Relaxed structures: Al2SeS

Biaxial strain was applied to a sheet of Al2SeS in its plane. Positive strain is tensile. Only the atoms relaxed in the strained cells.

A sheet of Al2SeS, relaxed in optB88-vdW (SIESTA):
4
Lattice="3.709 0 0 -1.8545 3.2121 0 0 0 17.8473" pbc="T T F"
S 1.854 1.071 6.492
Al 0 2.141 7.533
Al 0 2.141 10.139
Se 1.854 1.071 11.359

A sheet of Al2SeS, -2% biaxial strain in its plane, relaxed in PBE (VASP):
4
Lattice="3.603 0 0 -1.8015 3.1203 0 0 0 17.8473" pbc="T T F"
S 1.802 1.04 6.48
Al 0 2.08 7.536
Al 0 2.08 10.131
Se 1.802 1.04 11.375

A sheet of Al2SeS, -2% biaxial strain in its plane, relaxed in r2SCAN (VASP):
4
Lattice="3.5875 0 0 -1.7938 3.1069 0 0 0 17.8473" pbc="T T F"
S 1.794 1.036 6.507
Al 0 2.071 7.541
Al 0 2.071 10.129
Se 1.794 1.036 11.345

A sheet of Al2SeS, -1% biaxial strain in its plane, relaxed in PBE (VASP):
4
Lattice="3.6398 0 0 -1.8199 3.1522 0 0 0 17.8473" pbc="T T F"
S 1.82 1.051 6.499
Al 0 2.101 7.536
Al 0 2.101 10.13
Se 1.82 1.051 11.358

A sheet of Al2SeS, -1% biaxial strain in its plane, relaxed in r2SCAN (VASP):
4
Lattice="3.6241 0 0 -1.8121 3.1386 0 0 0 17.8473" pbc="T T F"
S 1.812 1.046 6.525
Al 0 2.092 7.542
Al 0 2.092 10.128
Se 1.812 1.046 11.328

A sheet of Al2SeS, +1% biaxial strain in its plane, relaxed in PBE (VASP):
4
Lattice="3.7133 0 0 -1.8567 3.2158 0 0 0 17.8473" pbc="T T F"
S 1.857 1.072 6.535
Al 0 2.144 7.538
Al 0 2.144 10.128
Se 1.857 1.072 11.322

A sheet of Al2SeS, +1% biaxial strain in its plane, relaxed in r2SCAN (VASP):
4
Lattice="3.6973 0 0 -1.8487 3.202 0 0 0 17.8473" pbc="T T F"
S 1.849 1.067 6.562
Al 0 2.135 7.543
Al 0 2.135 10.126
Se 1.849 1.067 11.292

A sheet of Al2SeS, +2% biaxial strain in its plane, relaxed in PBE (VASP):
4
Lattice="3.7501 0 0 -1.875 3.2477 0 0 0 17.8473" pbc="T T F"
S 1.875 1.083 6.553
Al 0 2.165 7.538
Al 0 2.165 10.127
Se 1.875 1.083 11.304

A sheet of Al2SeS, +2% biaxial strain in its plane, relaxed in LDA (GPAW):
4
Lattice="3.6746 0 0 -1.8373 3.1823 0 0 0 17.8473" pbc="T T F"
S 1.837 1.061 6.564
Al 0 2.122 7.555
Al 0 2.122 10.115
Se 1.837 1.061 11.289

A sheet of Al2SeS, +2% biaxial strain in its plane, relaxed in r2SCAN (VASP):
4
Lattice="3.7339 0 0 -1.867 3.2337 0 0 0 17.8473" pbc="T T F"
S 1.867 1.078 6.58
Al 0 2.156 7.544
Al 0 2.156 10.125
Se 1.867 1.078 11.274

A sheet of Al2SeS, +2% biaxial strain in its plane, relaxed in optB88-vdW (SIESTA):
4
Lattice="3.7833 0 0 -1.8916 3.2764 0 0 0 17.8473" pbc="T T F"
S 1.892 1.092 6.526
Al 0 2.184 7.534
Al 0 2.184 10.137
Se 1.892 1.092 11.325
